Relaxed structures: NaTl3Br4

One point defect at a time was put into NaTl3Br4: Na vacancy; Tl vacancy (site 1 of 2); Tl vacancy (site 2 of 2). The perfect cell has 32 atoms. Its lattice was held, and the atoms relaxed.

NaTl3Br4 (Cmmm), relaxed in PBEsol:
{"group": "Cmmm", "cell": {"a": 9.148, "b": 12.854, "c": 4.521}, "sites": [["Br", "4h", 0.2312, 0, 0.5], ["Br", "4i", 0, 0.2388, 0], ["Na", "2a", 0, 0, 0], ["Tl", "2b", 0, 0.5, 0], ["Tl", "4f", 0.25, 0.25, 0.5]]}

A neutral Na vacancy in NaTl3Br4 (Cmmm), 32-atom cell, relaxed in r2SCAN:
{"group": "Immm", "cell": {"a": 9.318, "b": 13.05, "c": 18.305}, "sites": [["Br", "4g", 0, 0.2484, 0], ["Br", "4h", 0, 0.2417, 0.5], ["Br", "8l", 0, 0.2361, 0.2508], ["Br", "8m", 0.22, 0, 0.3794], ["Br", "8m", 0.2494, 0.5, 0.362], ["Na", "2c", 0, 0, 0.5], ["Na", "4i", 0, 0, 0.2515], ["Tl", "2b", 0, 0.5, 0.5], ["Tl", "2d", 0, 0.5, 0], ["Tl", "4j", 0, 0.5, 0.2406], ["Tl", "16o", 0.2472, 0.2461, 0.124]]}

A neutral Na vacancy in NaTl3Br4 (Cmmm), 32-atom cell, relaxed in PBEsol:
{"group": "Immm", "cell": {"a": 9.148, "b": 12.854, "c": 18.082}, "sites": [["Br", "4g", 0, 0.2484, 0], ["Br", "4h", 0, 0.2426, 0.5], ["Br", "8l", 0, 0.2381, 0.2507], ["Br", "8m", 0.2231, 0, 0.3788], ["Br", "8m", 0.2492, 0.5, 0.364], ["Na", "2c", 0, 0, 0.5], ["Na", "4i", 0, 0, 0.2503], ["Tl", "2b", 0, 0.5, 0.5], ["Tl", "2d", 0, 0.5, 0], ["Tl", "4j", 0, 0.5, 0.2421], ["Tl", "16o", 0.2472, 0.2463, 0.1239]]}

A neutral Tl vacancy (site 1 of 2) in NaTl3Br4 (Cmmm), 32-atom cell, relaxed in r2SCAN:
{"group": "Immm", "cell": {"a": 9.318, "b": 13.05, "c": 18.305}, "sites": [["Br", "4g", 0, 0.2385, 0], ["Br", "4h", 0, 0.2295, 0.5], ["Br", "8l", 0, 0.2399, 0.2494], ["Br", "8m", 0.2199, 0, 0.1299], ["Br", "8m", 0.2312, 0, 0.3746], ["Na", "2a", 0, 0, 0], ["Na", "2c", 0, 0, 0.5], ["Na", "4i", 0, 0, 0.2505], ["Tl", "2d", 0, 0.5, 0], ["Tl", "4j", 0, 0.5, 0.2552], ["Tl", "16o", 0.2456, 0.2549, 0.3765]]}

A neutral Tl vacancy (site 1 of 2) in NaTl3Br4 (Cmmm), 32-atom cell, relaxed in PBEsol:
{"group": "Immm", "cell": {"a": 9.148, "b": 12.854, "c": 18.082}, "sites": [["Br", "4g", 0, 0.2398, 0], ["Br", "4h", 0, 0.2312, 0.5], ["Br", "8l", 0, 0.2417, 0.2496], ["Br", "8m", 0.2221, 0, 0.1303], ["Br", "8m", 0.234, 0, 0.3747], ["Na", "2a", 0, 0, 0], ["Na", "2c", 0, 0, 0.5], ["Na", "4i", 0, 0, 0.2511], ["Tl", "2d", 0, 0.5, 0], ["Tl", "4j", 0, 0.5, 0.2547], ["Tl", "16o", 0.246, 0.2548, 0.3764]]}

A neutral Tl vacancy (site 2 of 2) in NaTl3Br4 (Cmmm), 32-atom cell, relaxed in r2SCAN:
{"group": "C2/m", "cell": {"a": 16.036, "b": 18.305, "c": 9.318, "beta": 125.53}, "sites": [["Br", "4i", 0.248, 0.5, 0.7656], ["Br", "4i", 0.249, 0, 0.7721], ["Br", "8j", 0.0111, 0.3772, 0.7521], ["Br", "8j", 0.0118, 0.1263, 0.7699], ["Br", "8j", 0.2487, 0.2503, 0.226], ["Na", "8j", 0.2475, 0.3771, 0.9997], ["Tl", "2a", 0, 0, 0], ["Tl", "2c", 0, 0, 0.5], ["Tl", "2d", 0, 0.5, 0.5], ["Tl", "4g", 0, 0.2606, 0], ["Tl", "4h", 0, 0.2488, 0.5], ["Tl", "8j", 0.2449, 0.3781, 0.4828]]}

A neutral Tl vacancy (site 2 of 2) in NaTl3Br4 (Cmmm), 32-atom cell, relaxed in PBEsol:
{"group": "C2/m", "cell": {"a": 15.776, "b": 18.082, "c": 9.148, "beta": 125.44}, "sites": [["Br", "4i", 0.2483, 0.5, 0.2328], ["Br", "4i", 0.249, 0, 0.229], ["Br", "8j", 0.0094, 0.3766, 0.7681], ["Br", "8j", 0.01, 0.1262, 0.7519], ["Br", "8j", 0.2485, 0.25, 0.7684], ["Na", "8j", 0.2476, 0.3769, 0.9949], ["Tl", "2a", 0, 0, 0], ["Tl", "2b", 0, 0.5, 0], ["Tl", "2c", 0, 0, 0.5], ["Tl", "4g", 0, 0.2487, 0], ["Tl", "4h", 0, 0.26, 0.5], ["Tl", "8j", 0.2454, 0.3779, 0.5062]]}
